Relaxed structures: MnAlSi

Films of MnAlSi with (001) faces were cut to different thicknesses. Each has the bulk's composition, and bare surfaces. Indices refer to the conventional cell of the ordered crystal (P4/nmm). The in-plane lattice was held at the bulk's, and all atoms relaxed.

The (001) surface of MnAlSi (P4/nmm), 5.7 Å film, spin-polarized, relaxed in PBEsol (our DFT code):
6
Lattice="3.788 0 0 0 3.788 0 0 0 16.4987" pbc="T T F"
Al 0 1.894 6.496
Si 1.894 0 6.692
Mn 0 0 8.249
Mn 1.894 1.894 8.249
Si 0 1.894 9.806
Al 1.894 0 10.003

The (001) surface of MnAlSi (P4/nmm), 5.7 Å film, spin-polarized, relaxed in r2SCAN (VASP) (doubtful):
6
Lattice="3.7808 0 0 0 3.7808 0 0 0 16.4987" pbc="T T F"
Al 0 1.89 6.336
Si 1.89 0 6.486
Mn 0 0 8.249
Mn 1.89 1.89 8.249
Si 0 1.89 10.012
Al 1.89 0 10.163

The (001) surface of MnAlSi (P4/nmm), 11.4 Å film, spin-polarized, relaxed in PBEsol (our DFT code):
12
Lattice="3.788 0 0 0 3.788 0 0 0 22.2063" pbc="T T F"
Al 0 1.894 6.454
Si 1.894 0 6.654
Mn 0 0 8.243
Mn 1.894 1.894 8.243
Si 0 1.894 9.717
Al 1.894 0 9.994
Al 0 1.894 12.212
Si 1.894 0 12.49
Mn 0 0 13.963
Mn 1.894 1.894 13.963
Si 0 1.894 15.552
Al 1.894 0 15.752

The (001) surface of MnAlSi (P4/nmm), 11.4 Å film, spin-polarized, relaxed in r2SCAN (VASP) (doubtful):
12
Lattice="3.7808 0 0 0 3.7808 0 0 0 22.2063" pbc="T T F"
Al 0 1.89 6.305
Si 1.89 0 6.458
Mn 0 0 8.172
Mn 1.89 1.89 8.172
Si 0 1.89 9.742
Al 1.89 0 9.99
Al 0 1.89 12.216
Si 1.89 0 12.464
Mn 0 0 14.035
Mn 1.89 1.89 14.035
Si 0 1.89 15.749
Al 1.89 0 15.901

The (001) surface of MnAlSi (P4/nmm), 17.1 Å film, spin-polarized, relaxed in PBEsol (our DFT code):
18
Lattice="3.788 0 0 0 3.788 0 0 0 27.9138" pbc="T T F"
Al 0 1.894 6.467
Si 1.894 0 6.675
Mn 0 0 8.251
Mn 1.894 1.894 8.251
Si 0 1.894 9.712
Al 1.894 0 9.996
Al 0 1.894 12.208
Si 1.894 0 12.492
Mn 0 0 13.957
Mn 1.894 1.894 13.957
Si 0 1.894 15.422
Al 1.894 0 15.706
Al 0 1.894 17.918
Si 1.894 0 18.202
Mn 0 0 19.663
Mn 1.894 1.894 19.663
Si 0 1.894 21.239
Al 1.894 0 21.447

The (001) surface of MnAlSi (P4/nmm), 17.1 Å film, spin-polarized, relaxed in r2SCAN (VASP) (doubtful):
18
Lattice="3.7808 0 0 0 3.7808 0 0 0 27.9138" pbc="T T F"
Al 0 1.89 6.231
Si 1.89 0 6.381
Mn 0 0 8.1
Mn 1.89 1.89 8.1
Si 0 1.89 9.666
Al 1.89 0 9.915
Al 0 1.89 12.14
Si 1.89 0 12.396
Mn 0 0 13.957
Mn 1.89 1.89 13.957
Si 0 1.89 15.518
Al 1.89 0 15.773
Al 0 1.89 17.999
Si 1.89 0 18.247
Mn 0 0 19.814
Mn 1.89 1.89 19.814
Si 0 1.89 21.533
Al 1.89 0 21.682

The (001) surface of MnAlSi (P4/nmm), 22.8 Å film, spin-polarized, relaxed in PBEsol (our DFT code):
24
Lattice="3.788 0 0 0 3.788 0 0 0 33.6214" pbc="T T F"
Al 0 1.894 6.474
Si 1.894 0 6.683
Mn 0 0 8.257
Mn 1.894 1.894 8.257
Si 0 1.894 9.718
Al 1.894 0 10.003
Al 0 1.894 12.213
Si 1.894 0 12.497
Mn 0 0 13.959
Mn 1.894 1.894 13.959
Si 0 1.894 15.422
Al 1.894 0 15.706
Al 0 1.894 17.916
Si 1.894 0 18.2
Mn 0 0 19.663
Mn 1.894 1.894 19.663
Si 0 1.894 21.124
Al 1.894 0 21.408
Al 0 1.894 23.619
Si 1.894 0 23.903
Mn 0 0 25.365
Mn 1.894 1.894 25.365
Si 0 1.894 26.938
Al 1.894 0 27.148

The (001) surface of MnAlSi (P4/nmm), 22.8 Å film, spin-polarized, relaxed in r2SCAN (VASP) (doubtful):
24
Lattice="3.7808 0 0 0 3.7808 0 0 0 33.6214" pbc="T T F"
Al 0 1.89 6.141
Si 1.89 0 6.293
Mn 0 0 8.012
Mn 1.89 1.89 8.012
Si 0 1.89 9.578
Al 1.89 0 9.828
Al 0 1.89 12.055
Si 1.89 0 12.312
Mn 0 0 13.878
Mn 1.89 1.89 13.878
Si 0 1.89 15.438
Al 1.89 0 15.699
Al 0 1.89 17.923
Si 1.89 0 18.184
Mn 0 0 19.743
Mn 1.89 1.89 19.743
Si 0 1.89 21.309
Al 1.89 0 21.566
Al 0 1.89 23.793
Si 1.89 0 24.043
Mn 0 0 25.609
Mn 1.89 1.89 25.609
Si 0 1.89 27.328
Al 1.89 0 27.481
